Relaxed structures: Y3Al5O12

In Y3Al5O12, one Y atom in 12 was replaced by Sc, Zr or Hf. All runs used one cell of 80 atoms, in which the atoms and the lattice relaxed.

Y3Al5O12 (Ia-3d), relaxed in HSE06:
{"group": "Ia-3d", "cell": {"a": 11.995}, "sites": [["Al", "16a", 0, 0, 0], ["Al", "24d", 0, 0.25, 0.375], ["O", "96h", 0.0304, 0.0504, 0.6491], ["Y", "24c", 0, 0.25, 0.125]]}

Y3Al5O12 (Ia-3d), relaxed in PBEsol:
{"group": "Ia-3d", "cell": {"a": 11.991}, "sites": [["Al", "16a", 0, 0, 0], ["Al", "24d", 0, 0.25, 0.375], ["O", "96h", 0.0302, 0.0513, 0.649], ["Y", "24c", 0, 0.25, 0.125]]}

Y3Al5O12 (Ia-3d), relaxed in r2SCAN+rVV10:
{"group": "Ia-3d", "cell": {"a": 11.983}, "sites": [["Al", "16a", 0, 0, 0], ["Al", "24d", 0, 0.25, 0.375], ["O", "96h", 0.0308, 0.0507, 0.6489], ["Y", "24c", 0, 0.25, 0.125]]}

Sc substituting for Y in Y3Al5O12 (Ia-3d), 1 in 12, relaxed in HSE06:
{"group": "F222", "cell": {"a": 11.946, "b": 16.927, "c": 16.959}, "sites": [["Al", "8e", 0.2465, 0, 0], ["Al", "8j", 0.0003, 0.25, 0.25], ["Al", "16k", 0.1233, 0.124, 0.8753], ["Al", "16k", 0.1249, 0.1875, 0.5624], ["Al", "16k", 0.1249, 0.062, 0.1874], ["Al", "16k", 0.1256, 0.1249, 0.3751], ["O", "16k", 0.0237, 0.1147, 0.5844], ["O", "16k", 0.0247, 0.0828, 0.1142], ["O", "16k", 0.0741, 0.2147, 0.9342], ["O", "16k", 0.0748, 0.0656, 0.2853], ["O", "16k", 0.0943, 0.1742, 0.7753], ["O", "16k", 0.0945, 0.2248, 0.3259], ["O", "16k", 0.1476, 0.0734, 0.9753], ["O", "16k", 0.1574, 0.0251, 0.4247], ["O", "16k", 0.1758, 0.0355, 0.8154], ["O", "16k", 0.1763, 0.184, 0.465], ["O", "16k", 0.2255, 0.1351, 0.1656], ["O", "16k", 0.2267, 0.1649, 0.6341], ["Sc", "4a", 0, 0, 0], ["Y", "4b", 0, 0, 0.5], ["Y", "4c", 0.25, 0.25, 0.25], ["Y", "4d", 0.25, 0.25, 0.75], ["Y", "16k", 0.1242, 0.1868, 0.0623], ["Y", "16k", 0.1253, 0.0625, 0.6873]]}

Sc substituting for Y in Y3Al5O12 (Ia-3d), 1 in 12, relaxed in PBEsol:
{"group": "F222", "cell": {"a": 11.945, "b": 16.921, "c": 16.952}, "sites": [["Al", "8e", 0.2465, 0, 0], ["Al", "8j", 0.0003, 0.25, 0.25], ["Al", "16k", 0.1234, 0.124, 0.8753], ["Al", "16k", 0.1249, 0.1875, 0.5624], ["Al", "16k", 0.1249, 0.062, 0.1873], ["Al", "16k", 0.1256, 0.1249, 0.3751], ["O", "16k", 0.0236, 0.1142, 0.584], ["O", "16k", 0.0246, 0.0823, 0.1134], ["O", "16k", 0.0732, 0.2145, 0.9343], ["O", "16k", 0.0739, 0.0655, 0.2855], ["O", "16k", 0.0945, 0.1736, 0.7749], ["O", "16k", 0.0948, 0.2253, 0.3265], ["O", "16k", 0.1475, 0.074, 0.9756], ["O", "16k", 0.1571, 0.0246, 0.4242], ["O", "16k", 0.1767, 0.0357, 0.8153], ["O", "16k", 0.1773, 0.184, 0.4649], ["O", "16k", 0.2256, 0.1357, 0.1659], ["O", "16k", 0.2268, 0.1653, 0.6347], ["Sc", "4a", 0, 0, 0], ["Y", "4b", 0, 0, 0.5], ["Y", "4c", 0.25, 0.25, 0.25], ["Y", "4d", 0.25, 0.25, 0.75], ["Y", "16k", 0.1242, 0.1868, 0.0623], ["Y", "16k", 0.1253, 0.0625, 0.6873]]}

Sc substituting for Y in Y3Al5O12 (Ia-3d), 1 in 12, relaxed in r2SCAN:
{"group": "F222", "cell": {"a": 11.962, "b": 16.948, "c": 16.98}, "sites": [["Al", "8e", 0.2464, 0, 0], ["Al", "8j", 0.0003, 0.25, 0.25], ["Al", "16k", 0.1233, 0.124, 0.8753], ["Al", "16k", 0.1249, 0.1875, 0.5624], ["Al", "16k", 0.1249, 0.062, 0.1873], ["Al", "16k", 0.1256, 0.1249, 0.3751], ["O", "16k", 0.0235, 0.1149, 0.5843], ["O", "16k", 0.0245, 0.0826, 0.1142], ["O", "16k", 0.0741, 0.2148, 0.934], ["O", "16k", 0.0748, 0.0658, 0.2852], ["O", "16k", 0.094, 0.1741, 0.7754], ["O", "16k", 0.0943, 0.2247, 0.326], ["O", "16k", 0.148, 0.0736, 0.9752], ["O", "16k", 0.1577, 0.0251, 0.4246], ["O", "16k", 0.1758, 0.0355, 0.8156], ["O", "16k", 0.1763, 0.1838, 0.4651], ["O", "16k", 0.2257, 0.135, 0.1657], ["O", "16k", 0.2269, 0.165, 0.634], ["Sc", "4a", 0, 0, 0], ["Y", "4b", 0, 0, 0.5], ["Y", "4c", 0.25, 0.25, 0.25], ["Y", "4d", 0.25, 0.25, 0.75], ["Y", "16k", 0.1242, 0.1868, 0.0623], ["Y", "16k", 0.1253, 0.0625, 0.6873]]}

Sc substituting for Y in Y3Al5O12 (Ia-3d), 1 in 12, relaxed in r2SCAN+rVV10:
{"group": "F222", "cell": {"a": 11.937, "b": 16.91, "c": 16.94}, "sites": [["Al", "8e", 0.2465, 0, 0], ["Al", "8j", 0.0003, 0.25, 0.25], ["Al", "16k", 0.1233, 0.124, 0.8753], ["Al", "16k", 0.1249, 0.1875, 0.5624], ["Al", "16k", 0.1249, 0.062, 0.1873], ["Al", "16k", 0.1256, 0.1249, 0.3751], ["O", "16k", 0.0234, 0.1147, 0.5841], ["O", "16k", 0.0244, 0.0823, 0.1139], ["O", "16k", 0.0738, 0.2147, 0.9339], ["O", "16k", 0.0744, 0.0659, 0.2852], ["O", "16k", 0.0939, 0.1738, 0.7753], ["O", "16k", 0.0942, 0.2249, 0.3262], ["O", "16k", 0.1481, 0.0738, 0.9753], ["O", "16k", 0.1577, 0.025, 0.4244], ["O", "16k", 0.1761, 0.0355, 0.8157], ["O", "16k", 0.1767, 0.1837, 0.4651], ["O", "16k", 0.2257, 0.1351, 0.1659], ["O", "16k", 0.227, 0.1652, 0.6341], ["Sc", "4a", 0, 0, 0], ["Y", "4b", 0, 0, 0.5], ["Y", "4c", 0.25, 0.25, 0.25], ["Y", "4d", 0.25, 0.25, 0.75], ["Y", "16k", 0.1242, 0.1868, 0.0623], ["Y", "16k", 0.1253, 0.0625, 0.6873]]}

Zr substituting for Y in Y3Al5O12 (Ia-3d), 1 in 12, spin-polarized, relaxed in HSE06:
{"group": "F222", "cell": {"a": 11.983, "b": 16.898, "c": 16.974}, "sites": [["Al", "8e", 0.25, 0, 0.5], ["Al", "8j", 0.0004, 0.25, 0.25], ["Al", "16k", 0.1245, 0.1243, 0.8748], ["Al", "16k", 0.125, 0.1878, 0.5625], ["Al", "16k", 0.1251, 0.0619, 0.1876], ["Al", "16k", 0.1253, 0.1254, 0.3752], ["O", "16k", 0.024, 0.1151, 0.5846], ["O", "16k", 0.0242, 0.0817, 0.1146], ["O", "16k", 0.0742, 0.2142, 0.9338], ["O", "16k", 0.0749, 0.0658, 0.2853], ["O", "16k", 0.0942, 0.1742, 0.7753], ["O", "16k", 0.0946, 0.225, 0.3258], ["O", "16k", 0.153, 0.0736, 0.9742], ["O", "16k", 0.1556, 0.0253, 0.4245], ["O", "16k", 0.1756, 0.1845, 0.4651], ["O", "16k", 0.1763, 0.0356, 0.8152], ["O", "16k", 0.2253, 0.1349, 0.1651], ["O", "16k", 0.2263, 0.1653, 0.6346], ["Y", "4b", 0, 0, 0.5], ["Y", "4c", 0.25, 0.25, 0.25], ["Y", "4d", 0.25, 0.25, 0.75], ["Y", "16k", 0.1235, 0.1859, 0.0616], ["Y", "16k", 0.1249, 0.0625, 0.6873], ["Zr", "4a", 0, 0, 0]]}

Zr substituting for Y in Y3Al5O12 (Ia-3d), 1 in 12, spin-polarized, relaxed in PBEsol:
{"group": "F222", "cell": {"a": 11.976, "b": 16.889, "c": 16.967}, "sites": [["Al", "8e", 0.2498, 0, 0.5], ["Al", "8j", 0.0005, 0.25, 0.25], ["Al", "16k", 0.1245, 0.1242, 0.8746], ["Al", "16k", 0.125, 0.1877, 0.5626], ["Al", "16k", 0.1251, 0.0619, 0.1876], ["Al", "16k", 0.1255, 0.1255, 0.3752], ["O", "16k", 0.0238, 0.1145, 0.5842], ["O", "16k", 0.024, 0.0806, 0.1136], ["O", "16k", 0.0734, 0.2141, 0.9336], ["O", "16k", 0.0739, 0.0658, 0.2854], ["O", "16k", 0.0943, 0.1736, 0.7749], ["O", "16k", 0.0948, 0.2254, 0.3264], ["O", "16k", 0.1521, 0.0736, 0.9744], ["O", "16k", 0.1554, 0.0249, 0.4239], ["O", "16k", 0.1767, 0.1843, 0.4651], ["O", "16k", 0.1773, 0.0359, 0.8151], ["O", "16k", 0.2253, 0.1355, 0.1654], ["O", "16k", 0.2265, 0.1656, 0.6352], ["Y", "4b", 0, 0, 0.5], ["Y", "4c", 0.25, 0.25, 0.25], ["Y", "4d", 0.25, 0.25, 0.75], ["Y", "16k", 0.1231, 0.1859, 0.0614], ["Y", "16k", 0.1248, 0.0625, 0.6873], ["Zr", "4a", 0, 0, 0]]}

Zr substituting for Y in Y3Al5O12 (Ia-3d), 1 in 12, spin-polarized, relaxed in r2SCAN:
{"group": "F222", "cell": {"a": 11.999, "b": 16.918, "c": 16.999}, "sites": [["Al", "8e", 0.2498, 0, 0.5], ["Al", "8j", 0.0005, 0.25, 0.25], ["Al", "16k", 0.1245, 0.1243, 0.8747], ["Al", "16k", 0.125, 0.1878, 0.5625], ["Al", "16k", 0.1252, 0.062, 0.1877], ["Al", "16k", 0.1253, 0.1255, 0.3752], ["O", "16k", 0.0238, 0.1153, 0.5844], ["O", "16k", 0.024, 0.0814, 0.1147], ["O", "16k", 0.0743, 0.2143, 0.9335], ["O", "16k", 0.0749, 0.066, 0.2853], ["O", "16k", 0.0939, 0.174, 0.7754], ["O", "16k", 0.0943, 0.225, 0.3259], ["O", "16k", 0.1532, 0.0735, 0.9739], ["O", "16k", 0.1559, 0.0254, 0.4244], ["O", "16k", 0.1757, 0.1842, 0.4652], ["O", "16k", 0.1763, 0.0356, 0.8154], ["O", "16k", 0.2255, 0.1348, 0.1652], ["O", "16k", 0.2265, 0.1655, 0.6345], ["Y", "4b", 0, 0, 0.5], ["Y", "4c", 0.25, 0.25, 0.25], ["Y", "4d", 0.25, 0.25, 0.75], ["Y", "16k", 0.1234, 0.1859, 0.0615], ["Y", "16k", 0.1249, 0.0625, 0.6873], ["Zr", "4a", 0, 0, 0]]}

Zr substituting for Y in Y3Al5O12 (Ia-3d), 1 in 12, spin-polarized, relaxed in r2SCAN+rVV10:
{"group": "F222", "cell": {"a": 11.972, "b": 16.88, "c": 16.961}, "sites": [["Al", "8e", 0.2498, 0, 0.5], ["Al", "8j", 0.0005, 0.25, 0.25], ["Al", "16k", 0.1245, 0.1242, 0.8747], ["Al", "16k", 0.1251, 0.1878, 0.5625], ["Al", "16k", 0.1252, 0.062, 0.1877], ["Al", "16k", 0.1253, 0.1255, 0.3752], ["O", "16k", 0.0237, 0.1151, 0.5842], ["O", "16k", 0.0239, 0.0812, 0.1146], ["O", "16k", 0.074, 0.2143, 0.9334], ["O", "16k", 0.0745, 0.0661, 0.2853], ["O", "16k", 0.0938, 0.1738, 0.7753], ["O", "16k", 0.0942, 0.2251, 0.3262], ["O", "16k", 0.1532, 0.0737, 0.9741], ["O", "16k", 0.1559, 0.0253, 0.4242], ["O", "16k", 0.1761, 0.1841, 0.4652], ["O", "16k", 0.1766, 0.0356, 0.8155], ["O", "16k", 0.2256, 0.1349, 0.1655], ["O", "16k", 0.2266, 0.1657, 0.6346], ["Y", "4b", 0, 0, 0.5], ["Y", "4c", 0.25, 0.25, 0.25], ["Y", "4d", 0.25, 0.25, 0.75], ["Y", "16k", 0.1234, 0.1859, 0.0616], ["Y", "16k", 0.1249, 0.0625, 0.6873], ["Zr", "4a", 0, 0, 0]]}

Hf substituting for Y in Y3Al5O12 (Ia-3d), 1 in 12, spin-polarized, relaxed in HSE06:
{"group": "F222", "cell": {"a": 11.979, "b": 16.884, "c": 16.975}, "sites": [["Al", "8e", 0.2499, 0, 0.5], ["Al", "8j", 0.0006, 0.25, 0.25], ["Al", "16k", 0.1244, 0.1241, 0.8746], ["Al", "16k", 0.125, 0.1878, 0.5626], ["Al", "16k", 0.1252, 0.0618, 0.1876], ["Al", "16k", 0.1254, 0.1256, 0.3752], ["Hf", "4a", 0, 0, 0], ["O", "16k", 0.024, 0.1151, 0.5846], ["O", "16k", 0.0242, 0.0806, 0.1141], ["O", "16k", 0.0743, 0.2141, 0.9335], ["O", "16k", 0.0749, 0.0658, 0.2852], ["O", "16k", 0.094, 0.1741, 0.7754], ["O", "16k", 0.0946, 0.225, 0.3258], ["O", "16k", 0.1521, 0.0728, 0.9739], ["O", "16k", 0.1557, 0.0254, 0.4245], ["O", "16k", 0.1757, 0.1844, 0.4653], ["O", "16k", 0.1764, 0.0357, 0.8151], ["O", "16k", 0.2251, 0.1349, 0.165], ["O", "16k", 0.2264, 0.1653, 0.6346], ["Y", "4b", 0, 0, 0.5], ["Y", "4c", 0.25, 0.25, 0.25], ["Y", "4d", 0.25, 0.25, 0.75], ["Y", "16k", 0.1229, 0.1856, 0.0613], ["Y", "16k", 0.1248, 0.0625, 0.6873]]}

Hf substituting for Y in Y3Al5O12 (Ia-3d), 1 in 12, spin-polarized, relaxed in PBEsol:
{"group": "F222", "cell": {"a": 11.969, "b": 16.889, "c": 16.956}, "sites": [["Al", "8e", 0.2499, 0, 0], ["Al", "8j", 0.0007, 0.25, 0.25], ["Al", "16k", 0.1244, 0.1242, 0.8746], ["Al", "16k", 0.1249, 0.1877, 0.5627], ["Al", "16k", 0.1251, 0.0617, 0.1873], ["Al", "16k", 0.1256, 0.1254, 0.3752], ["Hf", "4a", 0, 0, 0], ["O", "16k", 0.0236, 0.1145, 0.5843], ["O", "16k", 0.0242, 0.0797, 0.1126], ["O", "16k", 0.0735, 0.2141, 0.9334], ["O", "16k", 0.074, 0.0658, 0.2852], ["O", "16k", 0.0939, 0.1735, 0.7751], ["O", "16k", 0.0948, 0.2254, 0.3265], ["O", "16k", 0.1504, 0.0729, 0.9744], ["O", "16k", 0.1558, 0.0248, 0.4239], ["O", "16k", 0.177, 0.184, 0.4653], ["O", "16k", 0.1772, 0.036, 0.8152], ["O", "16k", 0.2251, 0.1354, 0.1654], ["O", "16k", 0.2266, 0.1655, 0.6351], ["Y", "4b", 0, 0, 0.5], ["Y", "4c", 0.25, 0.25, 0.25], ["Y", "4d", 0.25, 0.25, 0.75], ["Y", "16k", 0.123, 0.1863, 0.0615], ["Y", "16k", 0.1247, 0.0625, 0.6873]]}

Hf substituting for Y in Y3Al5O12 (Ia-3d), 1 in 12, spin-polarized, relaxed in r2SCAN:
{"group": "F222", "cell": {"a": 11.993, "b": 16.905, "c": 16.997}, "sites": [["Al", "8e", 0.25, 0, 0.5], ["Al", "8j", 0.0006, 0.25, 0.25], ["Al", "16k", 0.1243, 0.124, 0.8746], ["Al", "16k", 0.125, 0.1878, 0.5626], ["Al", "16k", 0.1252, 0.0618, 0.1876], ["Al", "16k", 0.1255, 0.1256, 0.3752], ["Hf", "4a", 0, 0, 0], ["O", "16k", 0.0237, 0.1152, 0.5844], ["O", "16k", 0.0241, 0.0803, 0.1141], ["O", "16k", 0.0743, 0.2142, 0.9332], ["O", "16k", 0.0749, 0.066, 0.2852], ["O", "16k", 0.0937, 0.174, 0.7755], ["O", "16k", 0.0943, 0.225, 0.326], ["O", "16k", 0.1518, 0.0727, 0.9737], ["O", "16k", 0.156, 0.0254, 0.4244], ["O", "16k", 0.1758, 0.1841, 0.4654], ["O", "16k", 0.1765, 0.0357, 0.8153], ["O", "16k", 0.2253, 0.1347, 0.1652], ["O", "16k", 0.2266, 0.1654, 0.6344], ["Y", "4b", 0, 0, 0.5], ["Y", "4c", 0.25, 0.25, 0.25], ["Y", "4d", 0.25, 0.25, 0.75], ["Y", "16k", 0.1229, 0.1857, 0.0613], ["Y", "16k", 0.1248, 0.0625, 0.6873]]}

Hf substituting for Y in Y3Al5O12 (Ia-3d), 1 in 12, spin-polarized, relaxed in r2SCAN+rVV10:
{"group": "F222", "cell": {"a": 11.966, "b": 16.867, "c": 16.958}, "sites": [["Al", "8e", 0.25, 0, 0.5], ["Al", "8j", 0.0006, 0.25, 0.25], ["Al", "16k", 0.1243, 0.124, 0.8746], ["Al", "16k", 0.1251, 0.1878, 0.5626], ["Al", "16k", 0.1252, 0.0618, 0.1876], ["Al", "16k", 0.1255, 0.1256, 0.3752], ["Hf", "4a", 0, 0, 0], ["O", "16k", 0.0236, 0.1151, 0.5842], ["O", "16k", 0.024, 0.08, 0.1139], ["O", "16k", 0.0741, 0.2142, 0.9331], ["O", "16k", 0.0745, 0.0662, 0.2852], ["O", "16k", 0.0936, 0.1737, 0.7753], ["O", "16k", 0.0942, 0.2251, 0.3262], ["O", "16k", 0.1519, 0.0729, 0.9739], ["O", "16k", 0.1561, 0.0253, 0.4242], ["O", "16k", 0.1762, 0.1839, 0.4654], ["O", "16k", 0.1768, 0.0357, 0.8154], ["O", "16k", 0.2254, 0.1349, 0.1654], ["O", "16k", 0.2267, 0.1656, 0.6346], ["Y", "4b", 0, 0, 0.5], ["Y", "4c", 0.25, 0.25, 0.25], ["Y", "4d", 0.25, 0.25, 0.75], ["Y", "16k", 0.123, 0.1857, 0.0613], ["Y", "16k", 0.1248, 0.0625, 0.6873]]}
